Relaxed structures: Ni2AlO4

In Ni2AlO4, one Ni atom in 8 was replaced by Cr, Fe or Co. All runs used one cell of 28 atoms, in which the atoms and the lattice relaxed.

Cr substituting for Ni in Ni2AlO4 (I41/amd), 1 in 8, spin-polarized, not the ground state, relaxed in PBE:
{"group": "P2/m", "cell": {"a": 5.766, "b": 5.76, "c": 8.256, "beta": 90.13}, "sites": [["Al", "2m", 0.2525, 0, 0.8726], ["Al", "2n", 0.2461, 0.5, 0.6288], ["Cr", "1c", 0, 0, 0.5], ["Ni", "1b", 0, 0.5, 0], ["Ni", "1e", 0.5, 0.5, 0], ["Ni", "1g", 0.5, 0, 0.5], ["Ni", "4o", 0.2515, 0.2504, 0.2495], ["O", "2m", 0.0034, 0, 0.2576], ["O", "2m", 0.491, 0, 0.2569], ["O", "2n", 0.0109, 0.5, 0.2441], ["O", "2n", 0.4933, 0.5, 0.2511], ["O", "4o", 0.2391, 0.2429, 0.5027], ["O", "4o", 0.2515, 0.2563, 0.9992]]}

Fe substituting for Ni in Ni2AlO4 (I41/amd), 1 in 8, spin-polarized, not the ground state, relaxed in PBE:
{"group": "P2/m", "cell": {"a": 5.733, "b": 5.768, "c": 8.332, "beta": 90.01}, "sites": [["Al", "2m", 0.2469, 0, 0.8763], ["Al", "2n", 0.2502, 0.5, 0.6268], ["Fe", "1g", 0.5, 0, 0.5], ["Ni", "1b", 0, 0.5, 0], ["Ni", "1c", 0, 0, 0.5], ["Ni", "1e", 0.5, 0.5, 0], ["Ni", "4o", 0.2496, 0.2508, 0.2495], ["O", "2m", 0.0089, 0, 0.2526], ["O", "2m", 0.4943, 0, 0.2497], ["O", "2n", 0.0085, 0.5, 0.2483], ["O", "2n", 0.492, 0.5, 0.2464], ["O", "4o", 0.2472, 0.2581, 0.0011], ["O", "4o", 0.2534, 0.2464, 0.5]]}

Co substituting for Ni in Ni2AlO4 (I41/amd), 1 in 8, spin-polarized, not the ground state, relaxed in PBE:
{"group": "P2/m", "cell": {"a": 5.766, "b": 5.735, "c": 8.202, "beta": 90.49}, "sites": [["Al", "2m", 0.2521, 0, 0.8704], ["Al", "2n", 0.2399, 0.5, 0.626], ["Co", "1c", 0, 0, 0.5], ["Ni", "1b", 0, 0.5, 0], ["Ni", "1e", 0.5, 0.5, 0], ["Ni", "1g", 0.5, 0, 0.5], ["Ni", "4o", 0.2523, 0.25, 0.2504], ["O", "2m", 0.0028, 0, 0.2643], ["O", "2m", 0.4884, 0, 0.2556], ["O", "2n", 0.0165, 0.5, 0.247], ["O", "2n", 0.4986, 0.5, 0.253], ["O", "4o", 0.2362, 0.238, 0.5011], ["O", "4o", 0.2494, 0.2554, 0.9992]]}
